Computed properties of MnMo3 (R-3m)

This crystal was built from Fe (Im-3m) by replacing 75% of the Fe by Mo in an ordered pattern, then replacing Fe by Mn.

Structure relaxed by PBE in the program VASP. Relaxed separately: the machine-learned potential PET-OMat-S.

Computing times, on virtual CPUs of a shared server
Method | k-points | One run
PBE (VASP) | 9×9×9 | 2.7 min on 12 CPUs
PET-OMat-S | n/a | under 1 s on 1 CPU
One run is the wall time to compute the 8-atom cell from scratch, at fixed geometry with those k-points, plus any analysis of its bands, orbitals and charges, which differs between methods.

The relaxed crystal lies within 0.1 Å of the higher symmetry Fm-3m. In a test of crystals so near a higher symmetry, about one in twenty had stopped over 1 meV per atom short of its minimum. The density of states is a broadened average over interpolated bands, and can be 20% or more from the value at the Fermi level itself. The formation energy's elemental references include antiferromagnetic fcc Mn. Bulk MnMo3 was computed with one antiparallel order, which can lower its symmetry. At its relaxed geometry under PBE, the parallel order ends within 15 meV per magnetic atom, so the true order is left open.

Property | Method and value
Formation energy (eV/atom) | PBE gives 0.108, PET-OMat-S gives 0.100
Volume per atom (Å³) | PBE gives 14.75, PET-OMat-S gives 14.53
Bulk modulus (GPa) | PET-OMat-S gives 229
Density of states within 0.4 eV of E_F (states/eV per atom) | PBE gives 1.06

It has no band gap in PBE, and the states at the Fermi level are mainly Mo d and Mn d.

At 0 K, PET-OMat-S finds no imaginary vibration in a supercell of 32 atoms. In PBE it is unstable against its elements.

The crystal is trigonal (R-3m). Its 8-atom cell in fractional coordinates:
a, b, c = 4.376, 4.376, 7.551 Å; α, β, γ = 106.84°, 90°, 60°
Mo 0.0001 0.9997 0.9996
Mo 0.2499 0.5003 0.2504
Mo 0.875 0.25 0.375
Mo 0.5001 0.9997 0.4996
Mo 0.7499 0.5003 0.7504
Mo 0.375 0.25 0.875
Mn 0.625 0.75 0.125
Mn 0.125 0.75 0.625